Relaxed structures: Rh2Al3

One point defect at a time was put into Rh2Al3: Al vacancy (6-fold site); Rh interstitial. The perfect cell has 30 atoms. Its lattice was held, and the atoms relaxed.

A neutral Al vacancy (6-fold site) in Rh2Al3 (P-3m1), 30-atom cell, relaxed in r2SCAN:
{"group": "P-31m", "cell": {"a": 7.206, "c": 10.187}, "sites": [["Al", "1b", 0, 0, 0.5], ["Al", "2c", "1/3", "2/3", 0], ["Al", "2d", "1/3", "2/3", 0.5], ["Al", "6k", 0, 0.3305, 0.3232], ["Al", "6k", 0, 0.3388, 0.8248], ["Rh", "6k", 0, 0.3297, 0.078], ["Rh", "6k", 0, 0.334, 0.5796]]}

A neutral Al vacancy (6-fold site) in Rh2Al3 (P-3m1), 30-atom cell, relaxed in PBEsol:
{"group": "P-31m", "cell": {"a": 7.194, "c": 10.164}, "sites": [["Al", "1b", 0, 0, 0.5], ["Al", "2c", "1/3", "2/3", 0], ["Al", "2d", "1/3", "2/3", 0.5], ["Al", "6k", 0, 0.3313, 0.3229], ["Al", "6k", 0, 0.3373, 0.8249], ["Rh", "6k", 0, 0.3296, 0.0773], ["Rh", "6k", 0, 0.3338, 0.579]]}

A neutral Rh interstitial in Rh2Al3 (P-3m1), 30-atom cell, relaxed in r2SCAN:
{"group": "P-31m", "cell": {"a": 7.206, "c": 10.187}, "sites": [["Al", "2e", 0, 0, 0.2657], ["Al", "4h", "1/3", "2/3", 0.248], ["Al", "6k", 0, 0.3286, 0.5737], ["Al", "6k", 0, 0.3426, 0.0766], ["Rh", "1a", 0, 0, 0], ["Rh", "6k", 0, 0.3286, 0.8316], ["Rh", "6k", 0, 0.3414, 0.3287]]}

A neutral Rh interstitial in Rh2Al3 (P-3m1), 30-atom cell, relaxed in PBEsol:
{"group": "P-31m", "cell": {"a": 7.194, "c": 10.164}, "sites": [["Al", "2e", 0, 0, 0.2663], ["Al", "4h", "1/3", "2/3", 0.248], ["Al", "6k", 0, 0.3292, 0.5735], ["Al", "6k", 0, 0.3429, 0.0764], ["Rh", "1a", 0, 0, 0], ["Rh", "6k", 0, 0.3281, 0.8311], ["Rh", "6k", 0, 0.3413, 0.3281]]}
